Relaxed structures: Hf5Co4Ni

Biaxial strain was applied to Hf5Co4Ni in the (001) plane. Positive strain is tensile. The atoms and the rest of the lattice relaxed, so that the only stress is the imposed one.

Hf5Co4Ni (P4/mmm), spin-polarized, relaxed in PBEsol (VASP):
{"group": "P4/mmm", "cell": {"a": 3.114, "c": 15.495}, "sites": [["Co", "2g", 0, 0, 0.204], ["Co", "2g", 0, 0, 0.4015], ["Hf", "1d", 0.5, 0.5, 0.5], ["Hf", "2h", 0.5, 0.5, 0.1025], ["Hf", "2h", 0.5, 0.5, 0.3017], ["Ni", "1a", 0, 0, 0]]}

Hf5Co4Ni (P4/mmm), +1% biaxial strain in the (001) plane, spin-polarized, relaxed in PBEsol (VASP):
{"group": "P4/mmm", "cell": {"a": 3.145, "c": 15.349}, "sites": [["Co", "2g", 0, 0, 0.2038], ["Co", "2g", 0, 0, 0.4014], ["Hf", "1d", 0.5, 0.5, 0.5], ["Hf", "2h", 0.5, 0.5, 0.1021], ["Hf", "2h", 0.5, 0.5, 0.3014], ["Ni", "1a", 0, 0, 0]]}

Hf5Co4Ni (P4/mmm), +2% biaxial strain in the (001) plane, spin-polarized, relaxed in PBEsol (VASP):
{"group": "P4/mmm", "cell": {"a": 3.176, "c": 15.202}, "sites": [["Co", "2g", 0, 0, 0.2029], ["Co", "2g", 0, 0, 0.4011], ["Hf", "1d", 0.5, 0.5, 0.5], ["Hf", "2h", 0.5, 0.5, 0.1017], ["Hf", "2h", 0.5, 0.5, 0.3009], ["Ni", "1a", 0, 0, 0]]}

Hf5Co4Ni (P4/mmm), +3% biaxial strain in the (001) plane, spin-polarized, relaxed in PBEsol (VASP):
{"group": "P4/mmm", "cell": {"a": 3.207, "c": 15.035}, "sites": [["Co", "2g", 0, 0, 0.2016], ["Co", "2g", 0, 0, 0.4006], ["Hf", "1d", 0.5, 0.5, 0.5], ["Hf", "2h", 0.5, 0.5, 0.1014], ["Hf", "2h", 0.5, 0.5, 0.3005], ["Ni", "1a", 0, 0, 0]]}

Hf5Co4Ni (P4/mmm), +3% biaxial strain in the (001) plane, other dimensions held, spin-polarized, relaxed in PBEsol (VASP):
{"group": "P4/mmm", "cell": {"a": 3.207, "c": 15.498}, "sites": [["Co", "2g", 0, 0, 0.201], ["Co", "2g", 0, 0, 0.4003], ["Hf", "1d", 0.5, 0.5, 0.5], ["Hf", "2h", 0.5, 0.5, 0.101], ["Hf", "2h", 0.5, 0.5, 0.3], ["Ni", "1a", 0, 0, 0]]}
